Relaxed structures: Rb2Ag2ZrS2Se2

In Rb2Ag2ZrS2Se2, one Zr atom in 4 was replaced by Ti, La or Ta. All runs used one cell of 36 atoms, in which the atoms and the lattice relaxed.

Rb2Ag2ZrS2Se2 (C2), relaxed in r2SCAN:
{"group": "C2", "cell": {"a": 6.174, "b": 13.792, "c": 6.157, "beta": 91.2}, "sites": [["Ag", "2a", 0, 0.743, 0], ["Ag", "2b", 0, 0.244, 0.5], ["Rb", "4c", 0.2476, 0.5016, 0.7355], ["S", "4c", 0.2206, 0.1417, 0.779], ["Se", "4c", 0.2396, 0.3558, 0.2385], ["Zr", "2a", 0, 0.2463, 0]]}

Rb2Ag2ZrS2Se2 (C2), relaxed in PBEsol:
{"group": "C2", "cell": {"a": 6.074, "b": 13.533, "c": 6.063, "beta": 91.26}, "sites": [["Ag", "2a", 0, 0.7428, 0], ["Ag", "2b", 0, 0.2435, 0.5], ["Rb", "4c", 0.2465, 0.5019, 0.7369], ["S", "4c", 0.2241, 0.1409, 0.7758], ["Se", "4c", 0.2436, 0.3565, 0.2424], ["Zr", "2a", 0, 0.2465, 0]]}

Ti substituting for Zr in Rb2Ag2ZrS2Se2 (C2), 1 in 4, relaxed in r2SCAN:
36
Lattice="3.1951 6.8695 -6.1445 3.1951 -6.8695 -6.1445 -12.3125 0 0.0434" pbc="T T T"
Rb 1.761 0.014 -10.656
Rb -4.416 -0.018 -10.641
Ag 0.181 3.346 -9.207
Ag -5.972 3.362 -9.149
Rb -1.399 0.011 -7.775
Rb -7.574 0.069 -7.717
Se -4.417 -1.972 -7.595
Se 1.745 -1.977 -7.599
Se -1.335 4.882 -7.599
S -7.738 -4.937 -7.451
S -1.574 -4.921 -7.506
S 1.513 1.939 -7.494
Se -7.403 4.86 -7.484
S -4.739 1.994 -7.387
Zr -9.117 -3.484 -6.086
Ag -6.039 -3.528 -6.112
Zr -2.961 -3.484 -6.138
Ag 0.117 -3.538 -6.134
Ag -9.096 3.344 -6.102
Ag -2.983 3.344 -6.122
Ti -6.039 3.383 -6.112
Zr 0.117 3.376 -6.134
S -4.34 -4.937 -4.773
S 1.808 -4.921 -4.762
S -1.279 1.939 -4.774
S -7.339 1.994 -4.837
Se -1.511 -1.977 -4.669
Se -4.675 4.86 -4.74
Se 1.569 4.882 -4.668
Se -7.661 -1.972 -4.629
Rb 1.633 0.011 -4.493
Rb -4.505 0.069 -4.506
Ag 0.053 3.346 -3.06
Ag -6.106 3.362 -3.074
Rb -7.662 -0.018 -1.583
Rb -1.527 0.014 -1.612

Ti substituting for Zr in Rb2Ag2ZrS2Se2 (C2), 1 in 4, relaxed in PBEsol:
36
Lattice="3.1438 6.7456 -6.0491 3.1438 -6.7456 -6.0491 -12.1073 0 0.0466" pbc="T T T"
Rb -4.332 -0.006 -10.476
Rb 1.738 0.015 -10.5
Ag 0.182 3.28 -9.064
Ag -5.874 3.295 -8.999
Rb -1.384 0.019 -7.642
Rb -7.449 0.066 -7.588
Se -4.366 -1.93 -7.501
Se 1.697 -1.93 -7.5
Se -1.335 4.803 -7.503
S -7.586 -4.859 -7.35
S -1.522 -4.843 -7.41
S 1.513 1.894 -7.397
Se -7.298 4.791 -7.383
S -4.639 1.94 -7.287
Ag -5.937 -3.47 -6.014
Ag 0.117 -3.476 -6.037
Zr -8.964 -3.42 -5.984
Zr -2.91 -3.42 -6.044
Ag -8.939 3.28 -6.003
Ti -5.937 3.323 -6.014
Ag -2.935 3.28 -6.026
Zr 0.117 3.317 -6.037
S -4.287 -4.859 -4.678
S 1.756 -4.843 -4.665
S -7.235 1.94 -4.742
S -1.279 1.894 -4.678
Se -1.463 -1.93 -4.575
Se -4.575 4.791 -4.646
Se 1.569 4.803 -4.572
Se -7.507 -1.93 -4.527
Rb 1.618 0.019 -4.433
Rb -4.425 0.066 -4.44
Ag -6 3.295 -3.029
Ag 0.052 3.28 -3.011
Rb -7.542 -0.006 -1.552
Rb -1.504 0.015 -1.575

La substituting for Zr in Rb2Ag2ZrS2Se2 (C2), 1 in 4, relaxed in r2SCAN:
36
Lattice="3.209 6.8962 -6.2225 3.209 -6.8962 -6.2225 -12.433 0 0.0092" pbc="T T T"
Rb -4.41 0.036 -10.781
Rb 1.688 0.002 -10.771
Ag -6.046 3.337 -9.397
Ag 0.145 3.389 -9.32
Rb -7.634 0.029 -7.883
Rb -1.482 0.057 -7.867
Se -7.767 4.902 -7.916
S -4.513 1.884 -7.82
Se -4.479 -2.004 -7.664
Se 1.767 -1.981 -7.696
Se -1.338 4.935 -7.694
S -7.827 -4.918 -7.612
S 1.457 1.971 -7.601
S -1.622 -4.94 -7.539
Ag -2.957 3.332 -6.253
Ag -6.116 -3.571 -6.216
Zr -3.016 -3.496 -6.191
Ag 0.101 -3.524 -6.22
Zr 3.217 -3.496 -6.25
Ag 3.158 3.332 -6.188
La -6.116 3.369 -6.216
Zr 0.101 3.417 -6.22
S 1.823 -4.94 -4.901
S -4.404 -4.918 -4.82
Se -7.753 -2.004 -4.767
S -1.256 1.971 -4.84
Se -1.565 -1.981 -4.745
Se 1.54 4.935 -4.747
Rb 1.683 0.057 -4.573
S -7.718 1.884 -4.611
Rb -4.598 0.029 -4.548
Se -4.465 4.902 -4.515
Ag 0.056 3.389 -3.12
Ag -6.186 3.337 -3.034
Rb -7.822 0.036 -1.65
Rb -1.487 0.002 -1.67

La substituting for Zr in Rb2Ag2ZrS2Se2 (C2), 1 in 4, relaxed in PBEsol:
36
Lattice="3.1826 6.678 -6.1555 3.1826 -6.678 -6.1555 -12.2794 0 0.0356" pbc="T T T"
Rb -4.32 0.02 -10.663
Rb 1.687 0.001 -10.653
Ag -5.931 3.241 -9.285
Ag 0.151 3.275 -9.209
Rb -7.559 0.047 -7.818
Rb -1.427 0.044 -7.774
S -4.388 1.828 -7.772
Se -7.667 4.716 -7.822
Se -4.433 -1.9 -7.59
Se 1.727 -1.908 -7.644
Se -1.338 4.802 -7.622
S -7.675 -4.774 -7.521
S -1.575 -4.794 -7.47
S 1.479 1.894 -7.532
Zr 3.192 -3.376 -6.19
Ag -2.902 3.225 -6.174
Ag -6.027 -3.421 -6.129
Zr -2.967 -3.376 -6.103
Ag 0.113 -3.425 -6.147
La -6.027 3.206 -6.129
Ag 3.127 3.225 -6.12
Zr 0.113 3.316 -6.147
S 1.801 -4.794 -4.823
S -1.253 1.894 -4.762
S -4.379 -4.774 -4.737
Se -7.621 -1.9 -4.667
Se 1.563 4.802 -4.671
Se -1.502 -1.908 -4.649
Rb 1.653 0.044 -4.519
S -7.665 1.828 -4.486
Rb -4.495 0.047 -4.439
Se -4.387 4.716 -4.436
Ag 0.074 3.275 -3.084
Ag -6.123 3.241 -2.973
Rb -7.734 0.02 -1.595
Rb -1.461 0.001 -1.64

Ta substituting for Zr in Rb2Ag2ZrS2Se2 (C2), 1 in 4, relaxed in r2SCAN:
36
Lattice="3.1862 6.9237 -6.1126 3.1862 -6.9237 -6.1126 -12.335 0 0.0135" pbc="T T T"
Rb -4.451 0.037 -10.597
Rb 1.772 0.049 -10.617
Ag 0.138 3.374 -9.173
Ag -6.067 3.404 -9.119
Rb -7.601 -0.019 -7.738
Rb -1.386 -0.004 -7.72
Se -4.425 -1.985 -7.591
Se 1.736 -1.996 -7.561
S -1.584 -4.962 -7.494
S 1.492 1.948 -7.475
Se -1.37 4.91 -7.549
S -7.769 -4.97 -7.43
S -4.734 1.979 -7.376
Se -7.439 4.966 -7.432
Ag 3.199 3.358 -6.172
Ag 0.102 -3.569 -6.109
Zr -9.153 -3.511 -6.073
Ag -6.065 -3.542 -6.103
Zr -2.977 -3.511 -6.132
Ta -6.065 3.375 -6.103
Zr 0.102 3.395 -6.109
Ag -2.995 3.358 -6.047
S -4.361 -4.97 -4.776
S -7.396 1.979 -4.829
Se -4.692 4.966 -4.773
S 1.789 -4.962 -4.725
Se -1.531 -1.996 -4.658
S -1.287 1.948 -4.744
Se 1.575 4.91 -4.67
Se -7.705 -1.985 -4.615
Rb -4.529 -0.019 -4.467
Rb 1.591 -0.004 -4.498
Ag -6.063 3.404 -3.086
Ag 0.067 3.374 -3.046
Rb -7.68 0.037 -1.608
Rb -1.567 0.049 -1.602

Ta substituting for Zr in Rb2Ag2ZrS2Se2 (C2), 1 in 4, relaxed in PBEsol:
36
Lattice="3.1412 6.7953 -6.0344 3.1412 -6.7953 -6.0344 -12.122 0 0.0337" pbc="T T T"
Rb 1.776 0.058 -10.482
Rb -4.36 0.042 -10.449
Ag -5.907 3.335 -8.995
Ag 0.159 3.302 -9.045
Rb -7.467 -0.01 -7.608
Rb -1.355 0.001 -7.594
Se -4.369 -1.934 -7.488
Se 1.696 -1.946 -7.487
Se -1.356 4.833 -7.474
S -1.526 -4.878 -7.403
S 1.507 1.906 -7.382
Se -7.321 4.866 -7.367
S -7.605 -4.899 -7.339
S -4.639 1.923 -7.292
Ag -5.95 -3.494 -6.009
Ag 0.111 -3.496 -6.026
Zr -8.984 -3.447 -5.982
Zr -2.917 -3.447 -6.036
Ag -8.96 3.295 -6.022
Ta -5.95 3.335 -6.009
Ag -2.94 3.295 -5.996
Zr 0.111 3.34 -6.026
S -4.295 -4.899 -4.679
S -7.262 1.923 -4.727
S -1.286 1.906 -4.67
Se -4.58 4.866 -4.651
S 1.747 -4.878 -4.649
Se -1.475 -1.946 -4.565
Se 1.578 4.833 -4.578
Se -7.531 -1.934 -4.53
Rb 1.576 0.001 -4.458
Rb -4.434 -0.01 -4.411
Ag -5.993 3.335 -3.023
Ag 0.062 3.302 -3.007
Rb -7.541 0.042 -1.569
Rb -1.555 0.058 -1.57
